Relaxed structures: ZrSnS3Se

The amount of Br in ZrSnS3Se was varied, by putting it in place of one S atom (site 4 of 6) in cells of 24 and 12 atoms. In each cell the atoms and the lattice relaxed.

ZrSnS3Se (Cm), relaxed in rVV10:
{"group": "Cm", "cell": {"a": 24.492, "b": 3.724, "c": 6.647, "beta": 103.65}, "sites": [["S", "2a", 0.0675, 0, 0.4061], ["S", "2a", 0.188, 0, 0.8679], ["S", "2a", 0.1888, 0.5, 0.371], ["S", "2a", 0.3105, 0, 0.6572], ["S", "2a", 0.3114, 0.5, 0.1443], ["S", "2a", 0.4385, 0, 0.1165], ["Se", "2a", 0.0658, 0.5, 0.9017], ["Se", "2a", 0.4307, 0.5, 0.5714], ["Sn", "2a", 0.2509, 0, 0.2622], ["Sn", "2a", 0.4903, 0.5, 0.9586], ["Zr", "2a", 0.009, 0.5, 0.4854], ["Zr", "2a", 0.2485, 0.5, 0.7576]]}

ZrSnS3Se (Cm), relaxed in HSE06+D3(BJ):
{"group": "Cm", "cell": {"a": 23.888, "b": 3.644, "c": 6.394, "beta": 103.98}, "sites": [["S", "2a", 0.0642, 0, 0.3929], ["S", "2a", 0.1873, 0, 0.8615], ["S", "2a", 0.1882, 0.5, 0.3593], ["S", "2a", 0.3118, 0, 0.6514], ["S", "2a", 0.3119, 0.5, 0.1499], ["S", "2a", 0.4374, 0, 0.1054], ["Se", "2a", 0.0681, 0.5, 0.9034], ["Se", "2a", 0.431, 0.5, 0.5878], ["Sn", "2a", 0.2504, 0, 0.2571], ["Sn", "2a", 0.4965, 0.5, 0.9855], ["Zr", "2a", 0.0039, 0.5, 0.4915], ["Zr", "2a", 0.2493, 0.5, 0.7544]]}

Br substituting for S (site 4 of 6) in ZrSnS3Se (Cm), 8.33% Br, relaxed in r2SCAN+D3(BJ):
24
Lattice="0.0005 -7.414 0.0001 1.6525 -3.7069 -6.3255 10.9145 -1.8543 6.0863" pbc="T T T"
S 2.791 -9.27 -4.927
S 2.799 -5.558 -4.929
S 5.443 -7.414 -3.191
Zr 0.855 -5.56 -3.223
S 5.576 -11.121 -3.145
Sn 6.579 -9.206 -1.772
Sn 6.578 -5.622 -1.772
Se 2.13 -7.417 -1.73
Se 2.134 -3.705 -1.736
S 7.761 -7.414 -0.315
Br 7.984 -3.707 -0.124
Sn 0.042 -7.414 -0.015
Sn 0.043 -3.707 -0.016
S 4.791 -9.286 0.076
S 4.791 -5.543 0.076
S 10.643 -9.265 1.537
Zr 5.954 -7.414 1.486
S 10.634 -5.566 1.545
Zr 5.747 -3.707 1.54
Zr 11.754 -11.124 2.867
S 6.941 -5.538 2.921
S 6.941 -1.876 2.921
Se 9.671 -7.416 4.643
Se 9.659 -3.707 4.652

Br substituting for S (site 4 of 6) in ZrSnS3Se (Cm), 8.33% Br, relaxed in rVV10:
24
Lattice="-0.0002 -7.5176 -0.0004 1.6979 -3.7591 -6.4569 10.7949 -1.8788 6.1022" pbc="T T T"
S 2.837 -9.401 -4.972
S 2.848 -5.632 -4.974
S 5.528 -11.277 -3.325
S 5.395 -7.519 -3.341
Sn 6.516 -9.346 -1.86
Sn 6.518 -5.691 -1.862
Se 2.255 -3.756 -1.899
Se 2.163 -7.52 -1.827
S 7.735 -7.519 -0.36
Br 7.963 -3.759 -0.151
Sn 0.096 -7.517 -0.051
Sn 0.306 -3.757 -0.112
S 4.723 -9.412 0.075
S 4.724 -5.624 0.073
Zr 5.958 -7.519 1.48
S 10.484 -5.641 1.474
Zr 5.698 -3.76 1.529
S 10.416 -9.391 1.559
Zr 11.556 -11.248 2.76
Zr 11.572 -7.543 2.755
S 6.909 -5.616 2.923
S 6.913 -1.903 2.93
Se 9.558 -7.456 4.68
Se 9.544 -3.818 4.691

Br substituting for S (site 4 of 6) in ZrSnS3Se (Cm), 8.33% Br, relaxed in HSE06+D3(BJ):
24
Lattice="0.0005 -7.3198 0.0001 1.6283 -3.6599 -6.2503 10.5075 -1.8307 5.9493" pbc="T T T"
S 2.772 -9.154 -4.861
S 2.784 -5.486 -4.864
S 5.218 -7.32 -3.197
Zr 0.833 -5.491 -3.188
S 5.353 -10.98 -3.148
Sn 6.348 -9.086 -1.783
Sn 6.347 -5.553 -1.784
Se 2.121 -7.324 -1.714
Se 2.132 -3.656 -1.726
S 7.538 -7.319 -0.344
Br 7.743 -3.66 -0.164
S 4.575 -9.167 0.047
Sn 0.054 -7.321 -0.016
S 4.574 -5.473 0.047
Sn 0.072 -3.66 -0.021
S 10.213 -9.145 1.446
Zr 5.74 -7.32 1.437
S 10.202 -5.498 1.453
Zr 5.557 -3.66 1.495
Zr 11.318 -10.981 2.765
S 6.739 -5.469 2.868
S 6.739 -1.851 2.868
Se 9.272 -7.318 4.53
Se 9.256 -3.664 4.543

Br substituting for S (site 4 of 6) in ZrSnS3Se (Cm), 16.7% Br, relaxed in r2SCAN+D3(BJ):
12
Lattice="0 3.7335 0 -1.6509 0 6.3936 10.9378 1.8667 6.1561" pbc="T T T"
S 1.151 1.867 1.404
Zr -0.765 1.867 3.141
S 3.804 3.733 3.103
Sn 4.835 1.867 4.502
Se 0.489 3.733 4.648
Br 6.322 3.733 6.28
Sn -1.602 3.733 6.381
S 3.176 1.867 6.494
Zr 4.172 3.733 7.946
S 9.049 1.867 7.981
S 5.257 1.867 9.362
Se 8.07 3.733 11.096

Br substituting for S (site 4 of 6) in ZrSnS3Se (Cm), 16.7% Br, relaxed in rVV10:
12
Lattice="0 3.7809 0 -1.6863 0 6.5351 10.8171 1.8904 6.2005" pbc="T T T"
S 1.156 1.89 1.493
S 3.712 3.781 3.075
Sn 4.743 1.89 4.545
Se 0.519 3.781 4.682
Br 6.271 3.781 6.402
Sn -1.505 3.781 6.471
S 3.068 1.89 6.635
S 8.836 1.89 8.125
Zr 4.099 3.781 8.081
Zr 9.942 3.781 9.369
S 5.197 1.89 9.507
Se 7.904 3.781 11.295

Br substituting for S (site 4 of 6) in ZrSnS3Se (Cm), 16.7% Br, relaxed in HSE06+D3(BJ):
12
Lattice="0 3.685 0 -1.6242 0 6.3229 10.5373 1.8425 6.0303" pbc="T T T"
S 1.156 1.842 1.394
S 3.606 3.685 3.018
Zr -0.756 1.842 3.114
Sn 4.625 1.842 4.414
Se 0.509 3.685 4.602
Br 6.113 3.685 6.16
Sn -1.567 3.685 6.315
S 2.992 1.842 6.4
S 8.653 1.842 7.836
Zr 4.012 3.685 7.829
S 5.086 1.842 9.245
Se 7.7 3.685 10.923
